Relaxed structures: Ga5AlN6

In Ga5AlN6, one Ga atom in 15 (site 3 of 5) was replaced by Si or Pb. All runs used one cell of 36 atoms, in which the atoms and the lattice relaxed.

Si substituting for Ga (site 3 of 5) in Ga5AlN6 (Cm), 1 in 15, relaxed in PBE (VASP):
36
Lattice="-4.8004 -1.5544 5.7013 -4.8004 1.5544 -5.7013 0 -7.6101 0.0096" pbc="T T T"
Ga -4.8 -1.586 -5.08
Ga -4.8 -4.701 -4.434
Ga -6.407 0.428 -3.142
Ga -3.194 0.428 -3.142
N -4.8 -3.881 -2.641
Ga -6.383 -2.716 -2.527
Ga -3.218 -2.716 -2.527
N -4.8 -7.007 -1.903
Al -8.006 -5.149 -1.255
Al -1.595 -5.149 -1.255
Al -4.8 -5.175 -1.228
N -6.265 -1.684 -0.786
N -3.336 -1.684 -0.786
Si -4.8 -0.66 -0.632
Ga -7.998 -0.645 -0.631
Ga -1.602 -0.645 -0.631
N -6.405 -4.921 -0.219
N -3.196 -4.921 -0.219
Ga -6.384 -3.133 0.634
Ga -3.217 -3.133 0.634
N -4.8 -7.448 0.968
N -8.01 -7.39 1.134
N -1.591 -7.39 1.134
Ga -6.415 -6.26 1.261
Ga -3.186 -6.26 1.261
N -7.997 -2.911 1.738
N -1.604 -2.911 1.738
N -4.8 -2.919 1.754
Ga -4.8 -1.12 2.532
N -6.401 -5.401 3.045
N -3.2 -5.401 3.045
Ga -4.8 -4.268 3.183
N -6.394 -8.436 3.66
N -3.207 -8.436 3.66
N -4.8 -3.331 4.903
N -4.8 -6.488 5.487

Pb substituting for Ga (site 3 of 5) in Ga5AlN6 (Cm), 1 in 15, spin-polarized, relaxed in PBE (VASP):
36
Lattice="-4.8552 -1.5744 5.7602 -4.8552 1.5744 -5.7602 0 -7.706 0.0103" pbc="T T T"
Ga -4.855 -1.612 -5.113
Ga -4.855 -4.766 -4.464
Ga -6.502 0.487 -3.246
Ga -3.208 0.487 -3.246
N -4.855 -3.84 -2.695
Ga -6.502 -2.763 -2.557
Ga -3.209 -2.763 -2.557
N -4.855 -6.766 -2.277
Al -8.09 -5.227 -1.262
Al -1.621 -5.227 -1.262
Al -4.855 -5.149 -1.294
N -6.679 -1.966 -0.795
N -3.031 -1.966 -0.795
Pb -4.855 -0.667 -0.669
Ga -8.126 -0.678 -0.648
Ga -1.584 -0.678 -0.648
N -6.463 -5.015 -0.216
N -3.248 -5.015 -0.216
Ga -6.504 -3.237 0.674
Ga -3.207 -3.237 0.674
N -8.074 -7.445 1.086
N -1.637 -7.445 1.086
N -4.855 -7.383 1.345
Ga -6.479 -6.313 1.304
Ga -3.231 -6.313 1.304
N -8.102 -2.945 1.793
N -4.855 -2.95 1.768
N -1.608 -2.945 1.793
Ga -4.855 -1.137 2.635
N -6.473 -5.477 3.081
N -3.237 -5.477 3.081
Ga -4.855 -4.336 3.231
N -6.491 -8.563 3.717
N -3.219 -8.563 3.717
N -4.855 -3.385 4.964
N -4.855 -6.569 5.546
